Be2Zn3Se2Te3 (R3m)

This crystal was built from Mg2Zn3Se2Te3 (R3m; itself made from ZnTe by substitution) by replacing Mg by Be.

The DFT code relaxed the cell in PBE, with the DFT code's soft PAW datasets, plane waves to 420 eV, Gaussian smearing of 0.02 eV. That geometry also served for the hybrid HSE06. A copy was also relaxed with the machine-learned potential PET-OMAD-S and r2SCAN.

Computing times, on virtual CPUs of a shared Intel Xeon (Granite Rapids) server
Method | k-points | One run
PBE | 6×6×6 | 51 s on 1 CPU
r2SCAN | 6×6×6 | 95 s on 1 CPU
HSE06 | 4×4×4 | 3.8 min on 4 CPUs
PET-OMAD-S | n/a | under 1 s on 1 CPU
One run is the wall time to compute the 10-atom cell from scratch, at fixed geometry with those k-points, plus any analysis of its bands, orbitals and charges, which differs between methods.

Spin-orbit coupling is left out of the properties listed below, though the crystal holds Te.

The crystal is trigonal (R3m). Its primitive cell in extended XYZ format, in Å:
10
Lattice="4.1051 0 0 -2.0526 -3.5551 0 0 2.3701 -16.7629" pbc="T T T"
Be 2.053 -1.185 -1.773
Be 0 0 -4.652
Zn 0 -2.37 -8.094
Zn 2.053 -1.185 -11.791
Zn 0 0 -15.502
Se 0 0 -2.416
Se 2.053 1.185 -16.319
Te 0 -2.37 -5.451
Te 2.053 -1.185 -9.156
Te 0 0 -12.85

Property | PBE | HSE06 | PET-OMAD-S | r2SCAN
Band gap (eV) | 0.82 | 1.78 | n/a | 1.37
Formation energy (eV/atom) | −0.492 | n/a | −0.470 | −0.610
Volume per atom (Å³) | 24.46 | n/a | 23.43 | 23.92
Bulk modulus (GPa) | 52 | n/a | 57 | n/a
Harmonic-mean electron mass (m_e) | 0.133 | n/a | n/a | 0.174
Harmonic-mean hole mass (m_e) | 0.28 | n/a | n/a | 0.32
Shear modulus (GPa) | 28 | n/a | 29 | n/a
Debye temperature from elasticity (K) | 266 | n/a | 268 | n/a
Highest TO phonon at Γ (cm⁻¹) | 521 | n/a | 533 | n/a

In PBE the gap is direct.

At 0 K, PBE finds no imaginary vibration at the zone centre.